Relaxed structures: Al5PSbAs3

One point defect at a time was put into Al5PSbAs3: Al vacancy (next to 2 As and 2 Sb); Al vacancy (next to 2 As and 2 P); As vacancy (site 1 of 3). The perfect cell has 30 atoms. Its lattice was held, and the atoms relaxed.

Al5PSbAs3 (P1), relaxed in PBEsol (VASP):
30
Lattice="4.0558 0.0002 -5.7159 8.1115 -0.0002 5.7159 -2.0279 -10.1535 -2.8575" pbc="T T T"
Al 4.056 -4.064 -5.911
Al 4.055 -8.189 -5.698
Al 4.056 0 -5.601
As 2.027 -8.223 -4.283
As 6.083 -8.223 -4.283
Sb 2.028 -4.029 -4.276
Sb 6.084 -4.029 -4.276
Al 2.027 -6.24 -2.835
Al 6.083 -6.24 -2.835
Al 2.029 -1.813 -2.83
Al 6.084 -1.813 -2.83
P 0.001 -10.088 -1.426
P 4.056 -10.088 -1.426
P 8.112 -10.088 -1.426
As -0.001 -6.194 -1.435
As 4.055 -6.194 -1.435
As 8.111 -6.194 -1.435
As 4.057 -1.926 -1.426
As 8.112 -1.926 -1.426
Al 4.056 -4.064 -0.195
Al 8.112 -4.064 -0.195
Al 4.055 -8.19 0.018
Al 8.111 -8.19 0.018
Al 4.056 0 0.115
Al 8.112 0 0.115
As 6.083 -8.223 1.433
Sb 6.084 -4.029 1.439
Al 6.083 -6.24 2.881
Al 6.084 -1.813 2.885
As 8.112 -1.927 4.29

A neutral Al vacancy (next to 2 As and 2 Sb) in Al5PSbAs3 (P1), 30-atom cell, spin-polarized, relaxed in PBEsol (VASP):
29
Lattice="4.0558 0.0002 -5.7159 8.1115 -0.0002 5.7159 -2.0279 -10.1535 -2.8575" pbc="T T T"
Al 2.025 -10.12 -8.434
Al 3.885 -4.061 -5.894
Al 4.07 -8.203 -5.649
As 2.012 -8.204 -4.269
As 6.125 -8.218 -4.275
Sb 6.096 -4.031 -4.299
Al 1.971 -6.184 -2.84
Al 6.192 -6.227 -2.786
Al 1.966 -1.865 -2.838
Al 6.171 -1.819 -2.794
P 4.068 -10.116 -1.462
As 4.075 -6.164 -1.492
As 4.064 -1.952 -1.477
P 0.012 -10.088 -1.413
P 8.097 -10.109 -1.417
As -0.029 -6.205 -1.388
As 8.153 -6.012 -1.307
As 8.132 -2.123 -1.326
Al 4.216 -4.063 -0.212
Al 4.063 -8.195 -0.027
Al 8.124 -8.136 -0.039
Al 8.134 -0.066 0.047
Al 4.049 -0.01 0.102
Sb 9.619 -4.035 1.29
As 6.091 -8.2 1.41
Sb 6.481 -4.027 1.393
Al 6.056 -6.234 2.912
Al 6.044 -1.814 2.914
As 8.074 -1.911 4.332

A neutral Al vacancy (next to 2 As and 2 P) in Al5PSbAs3 (P1), 30-atom cell, spin-polarized, relaxed in PBEsol (VASP):
29
Lattice="4.0558 0.0002 -5.7159 8.1115 -0.0002 5.7159 -2.0279 -10.1535 -2.8575" pbc="T T T"
Al 4.066 -3.899 -5.992
Al 4.065 -8.211 -5.741
As 2.027 -8.223 -4.313
As 6.079 -8.233 -4.286
Sb 6.075 -3.996 -4.265
Sb 2.054 -3.99 -4.247
Al 2.042 -1.682 -2.891
Al 6.092 -1.71 -2.883
Al 2.027 -6.26 -2.841
Al 6.08 -6.251 -2.843
Al 1.998 -10.129 -2.716
Al 6.098 -10.145 -2.698
P -0.023 -10.044 -1.51
P 8.17 -10.033 -1.544
P 4.043 -10.114 -1.437
As 4.069 -6.217 -1.406
As 8.087 -6.232 -1.387
As -0.003 -6.135 -1.423
As 4.072 -1.897 -1.448
As 8.102 -1.929 -1.41
Al 8.104 -4.075 -0.2
Al 4.06 -4.041 -0.229
Al 8.043 -8.293 0.039
Al 4.091 -8.254 0.068
Sb 6.081 -4.134 1.507
As 6.057 -8.56 1.579
Al 6.072 -6.44 2.912
Al 6.093 -1.811 2.911
As 8.133 -1.672 4.288

A neutral As vacancy (site 1 of 3) in Al5PSbAs3 (P1), 30-atom cell, spin-polarized, relaxed in PBEsol (VASP):
29
Lattice="4.0558 0.0002 -5.7159 8.1115 -0.0002 5.7159 -2.0279 -10.1535 -2.8575" pbc="T T T"
Al 4.038 -8.178 -5.788
Sb 2.324 -3.991 -4.556
Sb 6.052 -3.996 -4.367
As 6.028 -8.268 -4.279
As 2.043 -8.231 -4.304
Al 2.116 -6.172 -2.953
Al 6.039 -6.234 -2.878
Al 6.074 -1.801 -2.883
Al 1.921 -2.136 -2.676
P -0.139 -10.118 -1.544
As 0.094 -6.091 -1.493
As 8.067 -6.228 -1.424
As 4.072 -6.129 -1.399
As 4.075 -1.95 -1.418
As 8.059 -1.95 -1.378
P 3.996 -10.125 -1.329
Al 0.303 -3.639 -0.737
Al 8.148 -4.095 -0.142
Al 4.189 -4.01 -0.081
Al 8.063 -8.254 0.05
Al 4.011 -8.162 0.021
Al 11.892 -0.156 0.048
Al 4.012 -0.025 0.122
Al 8.024 -0.037 0.189
As 6.013 -8.265 1.478
Sb 6.213 -3.927 1.649
P 9.988 -0.117 1.604
Al 6.102 -6.251 2.939
Al 6.219 -1.685 3.238
